Relaxed structures: Rb3KIn4Sb4H4

In Rb3KIn4Sb4H4, every Sb atom was replaced by P, As or Bi. Each began in the structure of Rb3KIn4Sb4H4, and the atoms and the lattice relaxed within its symmetry.

Rb3KIn4P4H4 (R3m), relaxed in PBEsol (GPAW):
{"group": "R3m", "cell": {"a": 8.332, "c": 19.006}, "sites": [["H", "3a", 0, 0, 0.6081], ["H", "9b", 0.0181, 0.509, 0.6092], ["In", "3a", 0, 0, 0.5126], ["In", "9b", 0.0051, 0.5025, 0.5134], ["K", "3a", 0, 0, 0.0154], ["P", "3a", 0, 0, 0.796], ["P", "9b", 0.0021, 0.5011, 0.8015], ["Rb", "9b", 0.0025, 0.5012, 0.008]]}

Rb3KIn4P4H4 (R3m), relaxed in r2SCAN (VASP):
{"group": "R3m", "cell": {"a": 8.391, "c": 19.385}, "sites": [["H", "3a", 0, 0, 0.6065], ["H", "9b", 0.0198, 0.5099, 0.6074], ["In", "3a", 0, 0, 0.5126], ["In", "9b", 0.0056, 0.5028, 0.5132], ["K", "3a", 0, 0, 0.0166], ["P", "3a", 0, 0, 0.797], ["P", "9b", 0.0021, 0.501, 0.8031], ["Rb", "9b", 0.0028, 0.5014, 0.0082]]}

Rb3KIn4As4H4 (R3m), relaxed in PBEsol (GPAW):
{"group": "R3m", "cell": {"a": 8.58, "c": 19.086}, "sites": [["As", "3a", 0, 0, 0.7962], ["As", "9b", 0.0027, 0.5013, 0.8001], ["H", "3a", 0, 0, 0.6095], ["H", "9b", 0.0143, 0.5071, 0.6112], ["In", "3a", 0, 0, 0.5141], ["In", "9b", 0.0041, 0.5021, 0.5157], ["K", "3a", 0, 0, 0.0102], ["Rb", "9b", 0.0015, 0.5008, 0.0059]]}

Rb3KIn4As4H4 (R3m), relaxed in r2SCAN (VASP):
{"group": "R3m", "cell": {"a": 8.638, "c": 19.477}, "sites": [["As", "3a", 0, 0, 0.7971], ["As", "9b", 0.0025, 0.5013, 0.8017], ["H", "3a", 0, 0, 0.6076], ["H", "9b", 0.0162, 0.5081, 0.6092], ["In", "3a", 0, 0, 0.5141], ["In", "9b", 0.0047, 0.5023, 0.5154], ["K", "3a", 0, 0, 0.012], ["Rb", "9b", 0.0019, 0.5009, 0.0063]]}

Rb3KIn4Bi4H4 (R3m), relaxed in PBEsol (GPAW):
{"group": "R3m", "cell": {"a": 9.311, "c": 19.658}, "sites": [["Bi", "3a", 0, 0, 0.7981], ["Bi", "9b", 0.0041, 0.502, 0.7984], ["H", "3a", 0, 0, 0.6118], ["H", "9b", 0.0077, 0.5038, 0.6153], ["In", "3a", 0, 0, 0.5185], ["In", "9b", 0.002, 0.501, 0.5222], ["K", "3a", 0, 0, 0.9963], ["Rb", "9b", 0.167, 0.3341, 0.332]]}

Rb3KIn4Bi4H4 (R3m), relaxed in r2SCAN (VASP):
{"group": "R3m", "cell": {"a": 9.397, "c": 20.077}, "sites": [["Bi", "3a", 0, 0, 0.7993], ["Bi", "9b", 0.0039, 0.5019, 0.7999], ["H", "3a", 0, 0, 0.6099], ["H", "9b", 0.0085, 0.5042, 0.6132], ["In", "3a", 0, 0, 0.5187], ["In", "9b", 0.0022, 0.5011, 0.522], ["K", "3a", 0, 0, 0.9973], ["Rb", "9b", 0.167, 0.334, 0.3327]]}

Rb3KIn4Bi4H4 (R3m), held on the lattice of Rb3KIn4Sb4H4, relaxed in HSE06 (VASP):
{"group": "R3m", "cell": {"a": 9.193, "c": 20.036}, "sites": [["Bi", "3a", 0, 0, 0.2981], ["Bi", "9b", 0.004, 0.502, 0.2992], ["H", "3a", 0, 0, 0.1103], ["H", "9b", 0.0091, 0.5045, 0.1136], ["In", "3a", 0, 0, 0.0191], ["In", "9b", 0.0026, 0.5013, 0.0225], ["K", "3a", 0, 0, 0.498], ["Rb", "9b", 0.1669, 0.3338, 0.8324]]}

Rb3KIn4Bi4H4 (R3m), held on the lattice of Rb3KIn4Sb4H4, relaxed in PBEsol (GPAW):
{"group": "R3m", "cell": {"a": 9.1, "c": 19.485}, "sites": [["Bi", "3a", 0, 0, 0.7962], ["Bi", "9b", 0.0049, 0.5025, 0.7969], ["H", "3a", 0, 0, 0.6125], ["H", "9b", 0.0091, 0.5046, 0.6166], ["In", "3a", 0, 0, 0.5188], ["In", "9b", 0.0026, 0.5013, 0.5231], ["K", "3a", 0, 0, 0.9965], ["Rb", "9b", 0.1669, 0.3338, 0.3315]]}

Rb3KIn4Bi4H4 (R3m), held on the lattice of Rb3KIn4Sb4H4, relaxed in r2SCAN (VASP):
{"group": "R3m", "cell": {"a": 9.198, "c": 19.948}, "sites": [["Bi", "3a", 0, 0, 0.7976], ["Bi", "9b", 0.0045, 0.5023, 0.7987], ["H", "3a", 0, 0, 0.6105], ["H", "9b", 0.01, 0.505, 0.6142], ["In", "3a", 0, 0, 0.5189], ["In", "9b", 0.0028, 0.5014, 0.5227], ["K", "3a", 0, 0, 0.9977], ["Rb", "9b", 0.1668, 0.3336, 0.3323]]}
